Cubic FeCo3Sn4 from first principles

FeCo3Sn4 was built from CoSn (P6/mmm) by relaxing it anew from the CsCl type structure, then replacing 25% of the Co by Fe in an ordered pattern.

How was it computed?
Structure relaxed by PBEsol in the program VASP. Relaxed separately: the machine-learned potential SevenNet-0.

Computing times, on virtual CPUs of a shared Intel Xeon server
Method | k-points | One run
PBEsol (VASP) | 8×8×8 | not given
OFR2 (VASP) | 8×8×8 | not given
r2SCAN (GPAW) | 8×8×8 | 13 min on 8 CPUs
SevenNet-0 | n/a | under 1 s on 1 CPU
PBEsol+DMFT (w2dynamics) | 12×12×12 | not given
One run is the wall time to compute the 8-atom cell from scratch, at fixed geometry with those k-points, plus any analysis of its bands, orbitals and charges, which differs between methods. DMFT's k-points and times are for primitive cells, which can have fewer atoms, and one run covers its bands and all the iterations of its loop.

The orbital moments come from the runs for the magnetic anisotropy, which add spin-orbit coupling to each method's collinear density on a finer k-mesh than the one listed (in the first method, 10×10×10), with the spins along a cube axis. The element is Fe. Such a moment is a mean over its atoms, is positive along an atom's spin, and counts only what lies near the atom, in a way that differs between programs. In tests, PBEsol's were about right for Ni, but 25 to 40% below the measured ones for Fe and Co. Bulk FeCo3Sn4 was computed with parallel spins. At its relaxed geometry under PBEsol, one antiparallel start ends about 15 meV per magnetic atom higher, and no other order was tried.

What does the calculation predict?
Property | Method and value
Formation energy (eV/atom) | PBEsol gives 0.083, SevenNet-0 gives 0.178
Spin moment per atom (μB) | PBEsol gives 0.38
Volume per atom (Å³) | PBEsol gives 14.97, SevenNet-0 gives 15.43
Orbital moment of the most magnetic element (μB) | PBEsol gives 0.050

It has no band gap in PBEsol, and the states at the Fermi level are mainly Co d. Dynamical mean-field theory (PBEsol+DMFT in w2dynamics; U = 7.3 eV and J = 0.88 eV on Co d; U = 6.6 eV and J = 0.82 eV on Fe d) describes the paramagnet at 600 K. Such results depend on U and J. The paramagnet is a bad metal, in which d electrons of Fe scatter too strongly to form quasiparticles, so it has no mass enhancement. It has unscreened d moments of up to 1.2 μB.

What is known of its stability?
At 0 K, SevenNet-0 finds it unstable, with imaginary vibration at the zone centre (down to 92i cm⁻¹). In PBEsol it is unstable against its elements.

Where are the atoms?
The crystal is cubic (Im-3m). Its primitive cell in POSCAR format:
FeCo3Sn4
1.0
3.1054 3.1054 3.1054
-3.1054 3.1054 -3.1054
-3.1054 -3.1054 3.1054
Fe Co Sn
1 3 4
Direct
0 0 0
0 0.5 0.5
0.5 0 0.5
0.5 0.5 0
0.5 0 0
0.5 0.5 0.5
0 0 0.5
0 0.5 0